Relaxed structures: AgAlTe2

In AgAlTe2, one Al atom in 10 was replaced by Zr or Hf. All runs used one cell of 40 atoms, in which the atoms and the lattice relaxed.

AgAlTe2 (started in I-42d), relaxed in r2SCAN50 (VASP):
{"group": "I-4", "cell": {"a": 6.331, "c": 11.951}, "sites": [["Ag", "2a", 0, 0, 0], ["Ag", "2d", 0, 0.5, 0.75], ["Al", "2b", 0, 0, 0.5], ["Al", "2c", 0, 0.5, 0.25], ["Te", "8g", 0.224, 0.7497, 0.3751]]}

Zr substituting for Al in AgAlTe2 (I-42d), 1 in 10, spin-polarized, relaxed in HSE06 (our DFT code):
{"group": "I-4", "cell": {"a": 14.274, "c": 12.258}, "sites": [["Ag", "2b", 0, 0, 0.5], ["Ag", "2c", 0, 0.5, 0.25], ["Ag", "8g", 0.0955, 0.199, 0.753], ["Ag", "8g", 0.1027, 0.7007, 0.0054], ["Al", "2a", 0, 0, 0], ["Al", "8g", 0.1012, 0.199, 0.2507], ["Al", "8g", 0.1038, 0.7041, 0.4932], ["Te", "8g", 0.0391, 0.8558, 0.126], ["Te", "8g", 0.0437, 0.339, 0.373], ["Te", "8g", 0.058, 0.3541, 0.8877], ["Te", "8g", 0.0598, 0.845, 0.623], ["Te", "8g", 0.2453, 0.2517, 0.1307], ["Zr", "2d", 0, 0.5, 0.75]]}

Zr substituting for Al in AgAlTe2 (I-42d), 1 in 10, spin-polarized, relaxed in PBEsol (our DFT code):
{"group": "I-4", "cell": {"a": 14.035, "c": 12.258}, "sites": [["Ag", "2b", 0, 0, 0.5], ["Ag", "2c", 0, 0.5, 0.25], ["Ag", "8g", 0.0954, 0.1992, 0.7526], ["Ag", "8g", 0.1023, 0.7005, 0.0047], ["Al", "2a", 0, 0, 0], ["Al", "8g", 0.101, 0.1993, 0.2509], ["Al", "8g", 0.1041, 0.7038, 0.4936], ["Te", "8g", 0.0427, 0.854, 0.126], ["Te", "8g", 0.0454, 0.3426, 0.3735], ["Te", "8g", 0.056, 0.3519, 0.8857], ["Te", "8g", 0.0569, 0.8467, 0.6231], ["Te", "8g", 0.2483, 0.2499, 0.1306], ["Zr", "2d", 0, 0.5, 0.75]]}

Zr substituting for Al in AgAlTe2 (I-42d), 1 in 10, spin-polarized, relaxed in r2SCAN (our DFT code):
{"group": "I-4", "cell": {"a": 14.246, "c": 12.264}, "sites": [["Ag", "2b", 0, 0, 0.5], ["Ag", "2c", 0, 0.5, 0.25], ["Ag", "8g", 0.0952, 0.1992, 0.7532], ["Ag", "8g", 0.1028, 0.7006, 0.0058], ["Al", "2a", 0, 0, 0], ["Al", "8g", 0.1012, 0.1989, 0.2507], ["Al", "8g", 0.104, 0.7041, 0.4931], ["Te", "8g", 0.04, 0.8555, 0.1261], ["Te", "8g", 0.044, 0.3397, 0.3729], ["Te", "8g", 0.0574, 0.3535, 0.8876], ["Te", "8g", 0.0591, 0.8454, 0.6229], ["Te", "8g", 0.2462, 0.2511, 0.1308], ["Zr", "2d", 0, 0.5, 0.75]]}

Zr substituting for Al in AgAlTe2 (I-42d), 1 in 10, spin-polarized, relaxed in r2SCAN50 (VASP):
{"group": "I-4", "cell": {"a": 14.153, "c": 12.131}, "sites": [["Ag", "2b", 0, 0, 0.5], ["Ag", "2c", 0, 0.5, 0.25], ["Ag", "8g", 0.0952, 0.1983, 0.7536], ["Ag", "8g", 0.1039, 0.7007, 0.0067], ["Al", "2a", 0, 0, 0], ["Al", "8g", 0.1015, 0.1988, 0.2507], ["Al", "8g", 0.1039, 0.7044, 0.4928], ["Te", "8g", 0.0376, 0.8561, 0.1258], ["Te", "8g", 0.0431, 0.3379, 0.3727], ["Te", "8g", 0.0585, 0.3538, 0.8896], ["Te", "8g", 0.0607, 0.8447, 0.6227], ["Te", "8g", 0.2449, 0.2521, 0.1312], ["Zr", "2d", 0, 0.5, 0.75]]}

Hf substituting for Al in AgAlTe2 (I-42d), 1 in 10, spin-polarized, relaxed in HSE06 (our DFT code):
{"group": "I-4", "cell": {"a": 14.278, "c": 12.237}, "sites": [["Ag", "2b", 0, 0, 0.5], ["Ag", "2c", 0, 0.5, 0.25], ["Ag", "8g", 0.0961, 0.198, 0.7524], ["Ag", "8g", 0.1021, 0.7003, 0.0041], ["Al", "2a", 0, 0, 0], ["Al", "8g", 0.1012, 0.1993, 0.2507], ["Al", "8g", 0.1034, 0.7037, 0.494], ["Hf", "2d", 0, 0.5, 0.75], ["Te", "8g", 0.0389, 0.8553, 0.1255], ["Te", "8g", 0.0439, 0.3393, 0.3734], ["Te", "8g", 0.058, 0.3547, 0.8849], ["Te", "8g", 0.06, 0.8452, 0.6232], ["Te", "8g", 0.2448, 0.2521, 0.1302]]}

Hf substituting for Al in AgAlTe2 (I-42d), 1 in 10, spin-polarized, relaxed in PBEsol (our DFT code):
{"group": "I-4", "cell": {"a": 14.053, "c": 12.245}, "sites": [["Ag", "2b", 0, 0, 0.5], ["Ag", "2c", 0, 0.5, 0.25], ["Ag", "8g", 0.0967, 0.1969, 0.7517], ["Ag", "8g", 0.1017, 0.6999, 0.0025], ["Al", "2a", 0, 0, 0], ["Al", "8g", 0.1007, 0.2, 0.2509], ["Al", "8g", 0.103, 0.7039, 0.4948], ["Hf", "2d", 0, 0.5, 0.75], ["Te", "8g", 0.0422, 0.8529, 0.1247], ["Te", "8g", 0.0457, 0.3432, 0.3743], ["Te", "8g", 0.0564, 0.3526, 0.8818], ["Te", "8g", 0.0569, 0.8472, 0.6238], ["Te", "8g", 0.2475, 0.2508, 0.1298]]}

Hf substituting for Al in AgAlTe2 (I-42d), 1 in 10, spin-polarized, relaxed in r2SCAN (our DFT code):
{"group": "I-4", "cell": {"a": 14.249, "c": 12.239}, "sites": [["Ag", "2b", 0, 0, 0.5], ["Ag", "2c", 0, 0.5, 0.25], ["Ag", "8g", 0.0959, 0.1981, 0.7525], ["Ag", "8g", 0.102, 0.7002, 0.0042], ["Al", "2a", 0, 0, 0], ["Al", "8g", 0.1012, 0.1993, 0.2508], ["Al", "8g", 0.1035, 0.7036, 0.4941], ["Hf", "2d", 0, 0.5, 0.75], ["Te", "8g", 0.0398, 0.8549, 0.1255], ["Te", "8g", 0.0442, 0.3401, 0.3734], ["Te", "8g", 0.0573, 0.3544, 0.8844], ["Te", "8g", 0.0592, 0.8456, 0.6232], ["Te", "8g", 0.2456, 0.2516, 0.1302]]}

Hf substituting for Al in AgAlTe2 (I-42d), 1 in 10, spin-polarized, relaxed in r2SCAN+D3(BJ)-ATM (our DFT code):
{"group": "I-4", "cell": {"a": 14.18, "c": 12.184}, "sites": [["Ag", "2b", 0, 0, 0.5], ["Ag", "2c", 0, 0.5, 0.25], ["Ag", "8g", 0.0957, 0.1982, 0.7527], ["Ag", "8g", 0.1022, 0.7002, 0.0045], ["Al", "2a", 0, 0, 0], ["Al", "8g", 0.1012, 0.1993, 0.2508], ["Al", "8g", 0.1037, 0.7037, 0.4939], ["Hf", "2d", 0, 0.5, 0.75], ["Te", "8g", 0.0399, 0.8548, 0.1255], ["Te", "8g", 0.0443, 0.3403, 0.3733], ["Te", "8g", 0.0571, 0.3541, 0.8848], ["Te", "8g", 0.059, 0.8456, 0.6231], ["Te", "8g", 0.246, 0.2515, 0.1304]]}

Hf substituting for Al in AgAlTe2 (I-42d), 1 in 10, spin-polarized, relaxed in r2SCAN50 (VASP):
{"group": "I-4", "cell": {"a": 14.155, "c": 12.096}, "sites": [["Ag", "2b", 0, 0, 0.5], ["Ag", "2c", 0, 0.5, 0.25], ["Ag", "8g", 0.0958, 0.1975, 0.7533], ["Ag", "8g", 0.1029, 0.7, 0.0045], ["Al", "2a", 0, 0, 0], ["Al", "8g", 0.1012, 0.1993, 0.2506], ["Al", "8g", 0.1035, 0.7041, 0.4938], ["Hf", "2d", 0, 0.5, 0.75], ["Te", "8g", 0.0375, 0.8554, 0.1249], ["Te", "8g", 0.0433, 0.3383, 0.3733], ["Te", "8g", 0.0586, 0.3552, 0.8862], ["Te", "8g", 0.0607, 0.845, 0.6232], ["Te", "8g", 0.2443, 0.2527, 0.1307]]}
